Relaxed structures: TiRuNi2Si8

In TiRuNi2Si8 at 4 GPa, every Ni atom was replaced by Co, Pd or Pt. Each began in the structure of TiRuNi2Si8, and the atoms and the lattice relaxed at 4 GPa within its symmetry.

TiRuCo2Si8 (P2/m), at 4 GPa, relaxed in r2SCAN (VASP):
{"group": "P2/m", "cell": {"a": 6.146, "b": 3.686, "c": 7.53, "beta": 105.1}, "sites": [["Co", "1f", 0, 0.5, 0.5], ["Co", "1g", 0.5, 0, 0.5], ["Ru", "1a", 0, 0, 0], ["Si", "2m", 0.1231, 0, 0.3772], ["Si", "2m", 0.3971, 0, 0.1945], ["Si", "2n", 0.0889, 0.5, 0.8112], ["Si", "2n", 0.3809, 0.5, 0.6332], ["Ti", "1e", 0.5, 0.5, 0]]}

TiRuCo2Si8 (P2/m), at 4 GPa, relaxed in PBEsol (VASP):
{"group": "P2/m", "cell": {"a": 6.097, "b": 3.692, "c": 7.505, "beta": 104.9}, "sites": [["Co", "1f", 0, 0.5, 0.5], ["Co", "1g", 0.5, 0, 0.5], ["Ru", "1a", 0, 0, 0], ["Si", "2m", 0.1222, 0, 0.3777], ["Si", "2m", 0.3976, 0, 0.1923], ["Si", "2n", 0.0882, 0.5, 0.8138], ["Si", "2n", 0.382, 0.5, 0.6336], ["Ti", "1e", 0.5, 0.5, 0]]}

TiRuPd2Si8 (P2/m), at 4 GPa, relaxed in r2SCAN (VASP):
{"group": "P2/m", "cell": {"a": 6.356, "b": 3.796, "c": 7.852, "beta": 105.02}, "sites": [["Pd", "1f", 0, 0.5, 0.5], ["Pd", "1g", 0.5, 0, 0.5], ["Ru", "1a", 0, 0, 0], ["Si", "2m", 0.1073, 0, 0.335], ["Si", "2m", 0.3912, 0, 0.1767], ["Si", "2n", 0.0982, 0.5, 0.8314], ["Si", "2n", 0.3925, 0.5, 0.6701], ["Ti", "1e", 0.5, 0.5, 0]]}

TiRuPd2Si8 (P2/m), at 4 GPa, relaxed in PBEsol (VASP):
{"group": "P2/m", "cell": {"a": 6.356, "b": 3.797, "c": 7.765, "beta": 105.19}, "sites": [["Pd", "1f", 0, 0.5, 0.5], ["Pd", "1g", 0.5, 0, 0.5], ["Ru", "1a", 0, 0, 0], ["Si", "2m", 0.1088, 0, 0.3396], ["Si", "2m", 0.3892, 0, 0.1727], ["Si", "2n", 0.0997, 0.5, 0.8362], ["Si", "2n", 0.3917, 0.5, 0.6666], ["Ti", "1e", 0.5, 0.5, 0]]}

TiRuPt2Si8 (P2/m), at 4 GPa, relaxed in r2SCAN (VASP):
{"group": "P2/m", "cell": {"a": 6.482, "b": 3.817, "c": 7.739, "beta": 106.0}, "sites": [["Pt", "1f", 0, 0.5, 0.5], ["Pt", "1g", 0.5, 0, 0.5], ["Ru", "1a", 0, 0, 0], ["Si", "2m", 0.1108, 0, 0.3416], ["Si", "2m", 0.3873, 0, 0.1709], ["Si", "2n", 0.1017, 0.5, 0.839], ["Si", "2n", 0.3899, 0.5, 0.6633], ["Ti", "1e", 0.5, 0.5, 0]]}

TiRuPt2Si8 (P2/m), at 4 GPa, relaxed in PBEsol (VASP):
{"group": "P2/m", "cell": {"a": 6.48, "b": 3.813, "c": 7.689, "beta": 106.13}, "sites": [["Pt", "1f", 0, 0.5, 0.5], ["Pt", "1g", 0.5, 0, 0.5], ["Ru", "1a", 0, 0, 0], ["Si", "2m", 0.1116, 0, 0.3439], ["Si", "2m", 0.386, 0, 0.1674], ["Si", "2n", 0.103, 0.5, 0.8427], ["Si", "2n", 0.3897, 0.5, 0.6621], ["Ti", "1e", 0.5, 0.5, 0]]}
